Computed properties of BaSrNiVO6 (F-43m)

BaSrNiVO6 was built from Sr2CoNbO6 (Fm-3m) by replacing Nb by V, then replacing 50% of the Sr by Ba in an ordered pattern, then replacing Co by Ni.

The geometry is from PBEsol (Quantum ESPRESSO, 50 Ry cutoff) under symmetry constraints. Single-point runs followed with the hybrid HSE06 (VASP). Values from the machine-learned potential PET-OMat-S and r2SCAN (GPAW) follow a separate relaxation.

Computing times, on virtual CPUs of a shared Intel Xeon server
Method | k-points | One run
PBEsol (Quantum ESPRESSO) | 7×7×7 | 87 s on 8 CPUs
r2SCAN (GPAW) | 7×7×7 | not given
TM (VASP) | 7×7×7 | not given
HSE06 (VASP) | 6×6×6 | not given
PET-OMat-S | n/a | under 1 s on 1 CPU
PBEsol+DMFT (w2dynamics) | 14×14×14 | not given
One run is the wall time to compute the 10-atom cell from scratch, at fixed geometry with those k-points, plus any analysis of its bands, orbitals and charges, which differs between methods. HSE06 (VASP) takes its exact exchange from every second k-point along each axis. DMFT's k-points and times are for primitive cells, which can have fewer atoms, and one run covers its bands and all the iterations of its loop.

HSE06 tends to make a metal's bands too wide and its moments too large, so a GGA is often nearer to measurement. The density of states is a broadened average over interpolated bands, and can be 20% or more from the value at the Fermi level itself. The spins were started parallel, and another order may lie lower.

Property | PBEsol | HSE06 | PET-OMat-S | r2SCAN
Formation energy (eV/atom) | −2.289 | n/a | n/a | −2.430
Spin moment per atom (μB) | 0.09 | 0.10 | n/a | 0.10
Volume per atom (Å³) | 11.42 | n/a | 12.58 | 11.75
Density of states at E_F (states/eV per atom) | 0.19 | 0.09 | n/a | 0.15

It has no band gap in PBEsol, and the states at the Fermi level are mainly Ni d and O p. It has none in HSE06 either. Dynamical mean-field theory (PBEsol+DMFT in w2dynamics; U = 8.9 eV and J = 0.93 eV on Ni d; U = 5.8 eV and J = 0.64 eV on V d; a static U of 8 eV on O p) describes the paramagnet at 600 K. Such results depend on U and J, and some true Mott insulators stay metals. The paramagnet is a metal whose quasiparticles are damped, so its mass enhancement is rough. It has a mass enhancement of 2.6 and unscreened d moments of up to 0.9 μB.

At 0 K, PET-OMat-S finds it unstable, with imaginary vibration at the zone centre (down to 56i cm⁻¹).

data_BaSrNiVO6
_symmetry_space_group_name_H-M 'F-43m'
_symmetry_Int_Tables_number 216
_cell_length_a 7.701
_cell_length_b 7.701
_cell_length_c 7.701
_cell_angle_alpha 90
_cell_angle_beta 90
_cell_angle_gamma 90
loop_
_atom_site_label
_atom_site_fract_x
_atom_site_fract_y
_atom_site_fract_z
O1 0 0 0.255
Ni1 0 0 0
Ba1 0.25 0.25 0.75
Sr1 0.25 0.25 0.25
V1 0 0 0.5